Computed properties of Mg3ICl5 (P31m)

This crystal was built from MgI2 (P-3m1) by replacing 83.3% of the I by Cl in an ordered pattern.

How was it computed?
VASP relaxed the cell in r2SCAN+D3(BJ), with PBE PAW potentials (Mg, Cl, I), a 450 eV cutoff, Gaussian smearing of 0.02 eV. A copy was also relaxed with rev-vdW-DF2 (VASP) and the machine-learned potential PET-OMAD-S+D3(BJ).

Computing times, on virtual CPUs of a shared Intel Xeon server
Method | k-points | One run
r2SCAN+D3(BJ) (VASP) | 4×4×4 | not given
r2SCAN+D3(BJ) (GPAW) | 4×4×4 | 7.5 min on 4 CPUs
rev-vdW-DF2 (VASP) | 4×4×4 | not given
r2SCAN (VASP) | 4×4×4 | not given
PET-OMAD-S+D3(BJ) | n/a | under 1 s on 1 CPU
One run is the wall time to compute the 9-atom cell from scratch, at fixed geometry with those k-points, plus any analysis of its bands, orbitals and charges, which differs between methods.

Spin-orbit coupling is left out of the properties listed below, though the crystal holds I.

Where are the atoms?
data_Mg3ICl5
_symmetry_space_group_name_H-M 'P31m'
_symmetry_Int_Tables_number 157
_cell_length_a 6.403
_cell_length_b 6.403
_cell_length_c 6.274
_cell_angle_alpha 90
_cell_angle_beta 90
_cell_angle_gamma 120
loop_
_atom_site_label
_atom_site_fract_x
_atom_site_fract_y
_atom_site_fract_z
Mg1 0 0.342 0.0087
Cl1 0 0.6694 0.2212
I1 0 0 0.7192
Cl2 0.3333 0.6667 0.7954

What is known of its stability?
At 0 K, rev-vdW-DF2 finds no imaginary vibration at the zone centre. Its r2SCAN+D3(BJ) energy of mixing from MgI2 and MgCl2 in the P-3m1 structure is +23 meV/atom.

What does the calculation predict?
Property | r2SCAN+D3(BJ) | rev-vdW-DF2 | PET-OMAD-S+D3(BJ)
Band gap (eV) | 5.52 | 4.54 | n/a
Volume per atom (Å³) | 24.75 | 24.93 | 23.31
Bulk modulus (GPa) | 20 | 19 | 22
Harmonic-mean electron mass (m_e) | 0.371 | 0.353 | n/a

In r2SCAN+D3(BJ) the gap is indirect; the valence edge is mainly I p and Cl p; the conduction edge is mainly Cl s and Mg s.